Relaxed structures: CsF2

One point defect at a time was put into CsF2: F vacancy (5-fold site); Cs interstitial; O interstitial. The perfect cell has 30 atoms. Its lattice was held, and the atoms relaxed.

CsF2 (I4/mmm), relaxed in r2SCAN:
{"group": "I4/mmm", "cell": {"a": 4.136, "c": 16.146}, "sites": [["Cs", "4e", 0, 0, 0.1404], ["F", "4e", 0, 0, 0.3199], ["F", "4e", 0, 0, 0.4485]]}

CsF2 (I4/mmm), relaxed in PBEsol:
{"group": "I4/mmm", "cell": {"a": 4.106, "c": 16.023}, "sites": [["Cs", "4e", 0, 0, 0.1407], ["F", "4e", 0, 0, 0.3196], ["F", "4e", 0, 0, 0.4475]]}

CsF2 (I4/mmm), relaxed in r2SCAN+D4:
{"group": "I4/mmm", "cell": {"a": 4.122, "c": 16.083}, "sites": [["Cs", "4e", 0, 0, 0.1399], ["F", "4e", 0, 0, 0.3195], ["F", "4e", 0, 0, 0.4484]]}

A neutral F vacancy (5-fold site) in CsF2 (I4/mmm), 30-atom cell, spin-polarized, relaxed in r2SCAN:
29
Lattice="-1.7912 4.1355 8.0748 -0.8956 -8.2711 4.0374 6.5379 -2.0678 7.8044" pbc="T T T"
F 0.342 -2.066 2.19
Cs 1.29 -0.017 4.514
Cs 1.43 -4.136 4.553
F -0.555 -6.205 6.234
F -0.555 -2.065 6.233
F -0.368 2.068 6.272
F 1.477 -6.216 6.7
F 1.479 -2.05 6.694
Cs 4.303 -2.095 7.292
Cs 0.398 -4.127 8.543
Cs 0.39 -0.008 8.576
F 3.233 -8.251 9.203
F 3.232 -4.148 9.21
F 3.241 0.013 9.17
F 5.255 -4.135 9.64
F -1.45 -2.071 10.267
F 0.66 -6.203 10.737
F 0.588 -2.086 10.708
F 0.589 2.08 10.702
Cs 3.524 -6.203 11.372
Cs 3.4 -2.041 11.361
Cs -0.505 -4.119 12.604
F 2.343 -4.155 13.214
F 2.464 0 13.255
F 4.36 -8.271 13.673
F 4.36 -4.138 13.676
Cs 2.5 -6.219 15.408
Cs 2.512 -2.052 15.356
F 3.464 -4.133 17.712

A neutral F vacancy (5-fold site) in CsF2 (I4/mmm), 30-atom cell, spin-polarized, relaxed in PBEsol:
29
Lattice="-1.7785 4.1064 8.0179 -0.8893 -8.2128 4.0089 6.4876 -2.0532 7.7484" pbc="T T T"
F 0.354 -2.048 2.174
Cs 1.421 -4.106 4.521
Cs 1.284 -0.014 4.485
F -0.538 -6.165 6.198
F -0.538 -2.044 6.194
F -0.328 2.053 6.236
F 1.468 -2.037 6.649
F 1.468 -6.173 6.651
Cs 4.253 -2.079 7.236
Cs 0.394 -4.102 8.485
Cs 0.387 -0.005 8.513
F 3.201 -8.197 9.133
F 3.199 -4.118 9.138
F 3.206 0.012 9.107
F 5.197 -4.104 9.561
F -1.426 -2.062 10.195
F 0.584 -2.069 10.631
F 0.586 2.066 10.629
F 0.7 -6.16 10.671
Cs 3.498 -6.16 11.291
Cs 3.357 -2.027 11.276
Cs -0.497 -4.092 12.514
F 2.317 -4.122 13.122
F 2.439 0 13.16
F 4.306 -8.215 13.578
F 4.307 -4.102 13.575
Cs 2.48 -2.036 15.245
Cs 2.469 -6.177 15.297
F 3.418 -4.111 17.582

A neutral F vacancy (5-fold site) in CsF2 (I4/mmm), 30-atom cell, spin-polarized, relaxed in r2SCAN+D4:
29
Lattice="-1.7855 4.1224 8.0491 -0.8927 -8.2448 4.0246 6.5118 -2.0612 7.7784" pbc="T T T"
F 0.346 -2.061 2.187
Cs 1.421 -4.122 4.538
Cs 1.275 -0.017 4.496
F -0.547 -6.184 6.213
F -0.548 -2.061 6.213
F -0.391 2.061 6.247
F 1.478 -6.196 6.682
F 1.48 -2.042 6.674
Cs 4.299 -2.089 7.27
Cs 0.385 -4.113 8.513
Cs 0.377 -0.009 8.547
F 3.221 0.012 9.139
F 3.214 -8.224 9.171
F 3.212 -4.135 9.179
F 5.229 -4.123 9.61
F -1.441 -2.062 10.237
F 0.641 -6.184 10.699
F 0.593 -2.08 10.676
F 0.594 2.073 10.668
Cs 3.51 -6.184 11.335
Cs 3.399 -2.033 11.328
Cs -0.514 -4.105 12.563
F 2.327 -4.143 13.171
F 2.457 0 13.213
F 4.339 -8.244 13.626
F 4.337 -4.127 13.63
Cs 2.515 -2.044 15.309
Cs 2.503 -6.201 15.363
F 3.444 -4.118 17.654

A neutral Cs interstitial in CsF2 (I4/mmm), 30-atom cell, spin-polarized, relaxed in r2SCAN:
{"group": "Cm", "cell": {"a": 13.078, "b": 16.146, "c": 9.247, "beta": 135.0}, "sites": [["Cs", "2a", 0.4564, 0.5, 0.3435], ["Cs", "4b", 0.0225, 0.1461, 0.0165], ["Cs", "4b", 0.0956, 0.3526, 0.808], ["Cs", "4b", 0.2327, 0.1529, 0.6504], ["Cs", "4b", 0.3022, 0.35, 0.432], ["Cs", "4b", 0.4093, 0.1486, 0.2258], ["F", "4b", 0.0199, 0.3202, 0.0393], ["F", "4b", 0.0234, 0.4492, 0.0399], ["F", "4b", 0.1084, 0.0517, 0.8013], ["F", "4b", 0.1106, 0.1787, 0.8096], ["F", "4b", 0.1869, 0.4506, 0.5756], ["F", "4b", 0.2053, 0.3212, 0.6213], ["F", "4b", 0.2971, 0.0509, 0.4192], ["F", "4b", 0.3026, 0.1786, 0.4176], ["F", "4b", 0.3305, 0.4419, 0.9771], ["F", "4b", 0.4266, 0.3256, 0.2706]]}

A neutral Cs interstitial in CsF2 (I4/mmm), 30-atom cell, spin-polarized, relaxed in PBEsol:
{"group": "Cm", "cell": {"a": 12.986, "b": 16.023, "c": 9.182, "beta": 135.0}, "sites": [["Cs", "2a", 0.0342, 0, 0.6437], ["Cs", "4b", 0.0905, 0.3521, 0.7752], ["Cs", "4b", 0.1985, 0.1497, 0.5729], ["Cs", "4b", 0.2669, 0.3455, 0.3491], ["Cs", "4b", 0.4069, 0.147, 0.1973], ["Cs", "4b", 0.4807, 0.3556, 0.9863], ["F", "4b", 0.0694, 0.1759, 0.7254], ["F", "4b", 0.1674, 0.0599, 0.0075], ["F", "4b", 0.1999, 0.3208, 0.5862], ["F", "4b", 0.2054, 0.4479, 0.5829], ["F", "4b", 0.2946, 0.1786, 0.3821], ["F", "4b", 0.3107, 0.0508, 0.4238], ["F", "4b", 0.3901, 0.3206, 0.19], ["F", "4b", 0.3915, 0.4472, 0.1959], ["F", "4b", 0.4782, 0.0519, 0.9647], ["F", "4b", 0.4803, 0.1806, 0.9631]]}

A neutral Cs interstitial in CsF2 (I4/mmm), 30-atom cell, spin-polarized, relaxed in r2SCAN+D4:
{"group": "Cm", "cell": {"a": 13.036, "b": 16.083, "c": 9.218, "beta": 135.0}, "sites": [["Cs", "2a", 0.0437, 0, 0.6578], ["Cs", "4b", 0.0909, 0.3521, 0.7741], ["Cs", "4b", 0.1974, 0.1494, 0.5675], ["Cs", "4b", 0.2674, 0.3474, 0.3495], ["Cs", "4b", 0.4043, 0.1473, 0.1909], ["Cs", "4b", 0.477, 0.3537, 0.9826], ["F", "4b", 0.0738, 0.1746, 0.7312], ["F", "4b", 0.1699, 0.0583, 0.0246], ["F", "4b", 0.1968, 0.3209, 0.5815], ["F", "4b", 0.2023, 0.449, 0.5801], ["F", "4b", 0.2949, 0.1791, 0.3788], ["F", "4b", 0.3136, 0.0495, 0.4254], ["F", "4b", 0.3895, 0.321, 0.1906], ["F", "4b", 0.3913, 0.4482, 0.1987], ["F", "4b", 0.477, 0.0509, 0.9598], ["F", "4b", 0.4802, 0.18, 0.96]]}

A neutral Cs interstitial in CsF2 (I4/mmm), 30-atom cell, spin-polarized, relaxed in HSE06:
{"group": "Cm", "cell": {"a": 13.288, "b": 17.443, "c": 9.396, "beta": 135.0}, "sites": [["Cs", "2a", 0.4064, 0.5, 0.2816], ["Cs", "4b", 0.0159, 0.1603, 0.0306], ["Cs", "4b", 0.1113, 0.3376, 0.8234], ["Cs", "4b", 0.2279, 0.1514, 0.6519], ["Cs", "4b", 0.3116, 0.3337, 0.4462], ["Cs", "4b", 0.4146, 0.167, 0.2371], ["F", "4b", 0.0217, 0.3272, 0.0427], ["F", "4b", 0.0339, 0.4581, 0.0494], ["F", "4b", 0.1101, 0.042, 0.8171], ["F", "4b", 0.117, 0.1715, 0.8329], ["F", "4b", 0.1712, 0.4601, 0.5258], ["F", "4b", 0.2075, 0.3101, 0.623], ["F", "4b", 0.3075, 0.0416, 0.4292], ["F", "4b", 0.3114, 0.1722, 0.4323], ["F", "4b", 0.3134, 0.4462, 0.9282], ["F", "4b", 0.4236, 0.3368, 0.2653]]}

A neutral O interstitial in CsF2 (I4/mmm), 30-atom cell, relaxed in r2SCAN:
31
Lattice="-1.791 4.1355 8.0748 -0.8955 -8.2711 4.0374 6.538 -2.0678 7.8045" pbc="T T T"
F 0.407 -2.092 2.229
Cs 1.365 -4.115 4.538
Cs 1.241 0.003 4.524
F -0.486 -6.209 6.211
F -0.517 -2.083 6.266
F -0.548 2.11 6.266
F 1.576 -6.241 6.619
F 1.479 -2.082 6.7
Cs 4.265 -2.063 7.39
Cs 0.59 -4.275 8.529
Cs 0.606 0.12 8.556
F -1.42 -2.07 8.782
F 3.008 -8.259 9.342
F 3.312 -4.146 9.273
F 3.312 0.033 9.345
F 5.324 -4.158 9.698
O -1.571 -2.069 10.181
F 0.618 -6.149 10.725
F 0.54 -2.069 10.653
F 0.645 2.08 10.762
Cs 3.402 -6.186 11.44
Cs 3.373 -2.081 11.436
Cs -0.451 -4.145 12.626
F 2.332 -4.148 13.316
F 2.354 -0.02 13.338
F 4.421 -8.261 13.737
F 4.396 -4.146 13.736
F 4.365 0.014 13.75
Cs 2.504 -6.141 15.535
Cs 2.522 -2.134 15.499
F 3.393 -4.134 18.028

A neutral O interstitial in CsF2 (I4/mmm), 30-atom cell, relaxed in PBEsol:
31
Lattice="-1.7784 4.1064 8.0179 -0.8892 -8.2128 4.009 6.4877 -2.0532 7.7486" pbc="T T T"
F 0.415 -2.077 2.222
Cs 1.353 -4.077 4.521
Cs 1.229 -0.001 4.501
F -0.466 -6.168 6.179
F -0.506 -2.066 6.208
F -0.525 2.094 6.229
F 1.567 -6.197 6.581
F 1.469 -2.066 6.666
Cs 4.232 -2.044 7.322
Cs 0.588 -4.253 8.475
Cs 0.602 0.127 8.505
F -1.375 -2.057 8.726
F 3.28 -4.116 9.195
F 2.977 -8.201 9.265
F 3.278 0.032 9.269
F 5.264 -4.128 9.62
O -1.534 -2.054 10.128
F 0.522 -2.054 10.608
F 0.618 -6.105 10.661
F 0.643 2.063 10.698
Cs 3.379 -6.15 11.347
Cs 3.351 -2.065 11.347
Cs -0.452 -4.122 12.551
F 2.309 -4.117 13.205
F 2.333 -0.02 13.229
F 4.371 -8.204 13.635
F 4.338 -4.115 13.608
F 4.32 0.014 13.642
Cs 2.48 -6.094 15.418
Cs 2.498 -2.12 15.38
F 3.343 -4.105 17.897

A neutral O interstitial in CsF2 (I4/mmm), 30-atom cell, relaxed in r2SCAN+D4:
31
Lattice="-1.7853 4.1224 8.0492 -0.8927 -8.2448 4.0246 6.5119 -2.0612 7.7785" pbc="T T T"
F 0.408 -2.085 2.221
Cs 1.351 -4.104 4.518
Cs 1.23 0.003 4.505
F -0.482 -6.19 6.191
F -0.512 -2.077 6.244
F -0.545 2.104 6.245
F 1.577 -6.223 6.594
F 1.479 -2.076 6.676
Cs 4.254 -2.058 7.372
Cs 0.58 -4.263 8.496
Cs 0.597 0.121 8.523
F -1.422 -2.064 8.748
F 3.291 -4.134 9.244
F 2.992 -8.232 9.316
F 3.292 0.034 9.317
F 5.301 -4.144 9.666
O -1.564 -2.063 10.148
F 0.545 -2.064 10.612
F 0.621 -6.129 10.689
F 0.647 2.074 10.728
Cs 3.396 -6.164 11.409
Cs 3.363 -2.075 11.403
Cs -0.46 -4.132 12.58
F 2.313 -4.134 13.275
F 2.336 -0.02 13.297
F 4.4 -8.234 13.695
F 4.376 -4.132 13.691
F 4.344 0.013 13.706
Cs 2.499 -6.122 15.49
Cs 2.518 -2.127 15.453
F 3.376 -4.121 17.976

A neutral O interstitial in CsF2 (I4/mmm), 30-atom cell, relaxed in HSE06:
31
Lattice="-1.8198 4.202 8.2046 -0.9099 -8.404 4.1023 7.1498 -2.101 8.0424" pbc="T T T"
F 0.283 -2.139 2.226
Cs 1.823 -4.197 4.719
Cs 1.665 0.003 4.694
F -0.641 -6.286 6.299
F -0.614 -2.124 6.315
F -0.662 2.14 6.361
F 1.643 -6.299 6.815
F 1.6 -2.116 6.837
Cs 4.427 -2.1 7.475
Cs 0.958 -4.246 8.828
Cs 0.966 0.03 8.829
F -1.482 -2.103 9.098
F 3.49 -8.399 9.458
F 3.773 -4.209 9.47
F 3.773 0.02 9.498
F 6.015 -4.238 9.957
O -1.69 -2.103 10.469
F 0.8 -2.102 10.948
F 0.727 2.098 10.938
F 0.7 -6.284 10.95
Cs 3.533 -6.293 11.583
Cs 3.609 -2.1 11.609
Cs -0.012 -4.195 12.94
F 2.812 -4.213 13.579
F 2.824 -0.002 13.595
F 5.086 -8.384 14.045
F 5.116 -4.222 14.047
F 5.068 0.032 14.093
Cs 2.631 -6.27 15.726
Cs 2.638 -2.139 15.703
F 4.063 -4.204 18.589
